Relaxed structures: ScCu2Al3

In ScCu2Al3, a fraction x of the Al atoms was replaced by Ga. Every composition used one cell of 12 atoms with 6 of these sites, and the atoms and the lattice relaxed.

ScCu2Al3 (P6/mmm), relaxed in r2SCAN+SOC:
{"group": "P6/mmm", "cell": {"a": 5.203, "c": 3.988}, "sites": [["Al", "3g", 0, 0.5, 0.5], ["Cu", "2c", "1/3", "2/3", 0], ["Sc", "1a", 0, 0, 0]]}

ScCu2Al3 (P6/mmm), relaxed in HSE06:
{"group": "P6/mmm", "cell": {"a": 5.224, "c": 4.013}, "sites": [["Al", "3g", 0, 0.5, 0.5], ["Cu", "2c", "1/3", "2/3", 0], ["Sc", "1a", 0, 0, 0]]}

Sc2Cu4Al5Ga (Cmmm), relaxed in PBEsol (doubtful: the result may have an error that comes from the set-up or the analysis):
{"group": "Cmmm", "cell": {"a": 5.186, "b": 8.932, "c": 7.959}, "sites": [["Al", "2b", 0, 0.5, 0], ["Al", "4e", 0.25, 0.25, 0], ["Al", "4f", 0.25, 0.25, 0.5], ["Cu", "8n", 0, 0.3313, 0.2498], ["Ga", "2c", 0, 0.5, 0.5], ["Sc", "4k", 0, 0, 0.2491]]}

Sc2Cu4Al5Ga (Cmmm), relaxed in r2SCAN+SOC (doubtful: the result may have an error that comes from the set-up or the analysis):
{"group": "Cmmm", "cell": {"a": 5.199, "b": 8.958, "c": 7.987}, "sites": [["Al", "2b", 0, 0.5, 0], ["Al", "4e", 0.25, 0.25, 0], ["Al", "4f", 0.25, 0.25, 0.5], ["Cu", "8n", 0, 0.3311, 0.2498], ["Ga", "2c", 0, 0.5, 0.5], ["Sc", "4k", 0, 0, 0.2475]]}

Sc2Cu4Al5Ga (Cmmm), relaxed in HSE06 (doubtful: the result may have an error that comes from the set-up or the analysis):
{"group": "Cmmm", "cell": {"a": 5.221, "b": 9.009, "c": 8.035}, "sites": [["Al", "2b", 0, 0.5, 0], ["Al", "4e", 0.25, 0.25, 0], ["Al", "4f", 0.25, 0.25, 0.5], ["Cu", "8n", 0, 0.331, 0.2497], ["Ga", "2c", 0, 0.5, 0.5], ["Sc", "4k", 0, 0, 0.2489]]}

ScCu2AlGa2 (Cccm), unstable to distortion according to a learned potential, relaxed in PBEsol (doubtful: the result may have an error that comes from the set-up or the analysis):
{"group": "Cccm", "cell": {"a": 5.123, "b": 8.906, "c": 7.98}, "sites": [["Al", "4f", 0.25, 0.25, 0.5], ["Cu", "8h", 0, 0.3309, 0.25], ["Ga", "4d", 0, 0.5, 0], ["Ga", "4e", 0.25, 0.25, 0], ["Sc", "4a", 0, 0, 0.25]]}

ScCu2AlGa2 (Cccm), unstable to distortion according to a learned potential, relaxed in r2SCAN+SOC (doubtful: the result may have an error that comes from the set-up or the analysis):
{"group": "Cccm", "cell": {"a": 5.139, "b": 8.937, "c": 8.012}, "sites": [["Al", "4f", 0.25, 0.25, 0.5], ["Cu", "8h", 0, 0.3305, 0.25], ["Ga", "4d", 0, 0.5, 0], ["Ga", "4e", 0.25, 0.25, 0], ["Sc", "4a", 0, 0, 0.25]]}

ScCu2AlGa2 (Cccm), unstable to distortion according to a learned potential, relaxed in HSE06 (doubtful: the result may have an error that comes from the set-up or the analysis):
{"group": "Cccm", "cell": {"a": 5.167, "b": 9.002, "c": 8.066}, "sites": [["Al", "4f", 0.25, 0.25, 0.5], ["Cu", "8h", 0, 0.3302, 0.25], ["Ga", "4d", 0, 0.5, 0], ["Ga", "4e", 0.25, 0.25, 0], ["Sc", "4a", 0, 0, 0.25]]}

Sc2Cu4AlGa5 (Cmmm), unstable to distortion according to a learned potential, relaxed in PBEsol (doubtful: the result may have an error that comes from the set-up or the analysis):
{"group": "Cmmm", "cell": {"a": 5.147, "b": 8.859, "c": 7.977}, "sites": [["Al", "2b", 0, 0.5, 0], ["Cu", "8n", 0, 0.3362, 0.2501], ["Ga", "2c", 0, 0.5, 0.5], ["Ga", "4e", 0.25, 0.25, 0], ["Ga", "4f", 0.25, 0.25, 0.5], ["Sc", "4k", 0, 0, 0.2482]]}

Sc2Cu4AlGa5 (Cmmm), unstable to distortion according to a learned potential, relaxed in r2SCAN+SOC (doubtful: the result may have an error that comes from the set-up or the analysis):
{"group": "Cmmm", "cell": {"a": 5.166, "b": 8.887, "c": 8.011}, "sites": [["Al", "2b", 0, 0.5, 0], ["Cu", "8n", 0, 0.3366, 0.2502], ["Ga", "2c", 0, 0.5, 0.5], ["Ga", "4e", 0.25, 0.25, 0], ["Ga", "4f", 0.25, 0.25, 0.5], ["Sc", "4k", 0, 0, 0.2461]]}

Sc2Cu4AlGa5 (Cmmm), unstable to distortion according to a learned potential, relaxed in HSE06 (doubtful: the result may have an error that comes from the set-up or the analysis):
{"group": "Cmmm", "cell": {"a": 5.204, "b": 8.939, "c": 8.073}, "sites": [["Al", "2b", 0, 0.5, 0], ["Cu", "8n", 0, 0.3368, 0.25], ["Ga", "2c", 0, 0.5, 0.5], ["Ga", "4e", 0.25, 0.25, 0], ["Ga", "4f", 0.25, 0.25, 0.5], ["Sc", "4k", 0, 0, 0.247]]}

ScCu2Ga3 (P6/mmm), relaxed in PBEsol:
{"group": "P6/mmm", "cell": {"a": 5.128, "c": 3.985}, "sites": [["Cu", "2c", "1/3", "2/3", 0], ["Ga", "3g", 0, 0.5, 0.5], ["Sc", "1a", 0, 0, 0]]}

ScCu2Ga3 (P6/mmm), relaxed in r2SCAN+SOC:
{"group": "P6/mmm", "cell": {"a": 5.147, "c": 4.002}, "sites": [["Cu", "2c", "1/3", "2/3", 0], ["Ga", "3g", 0, 0.5, 0.5], ["Sc", "1a", 0, 0, 0]]}

ScCu2Ga3 (P6/mmm), relaxed in HSE06:
{"group": "P6/mmm", "cell": {"a": 5.18, "c": 4.038}, "sites": [["Cu", "2c", "1/3", "2/3", 0], ["Ga", "3g", 0, 0.5, 0.5], ["Sc", "1a", 0, 0, 0]]}
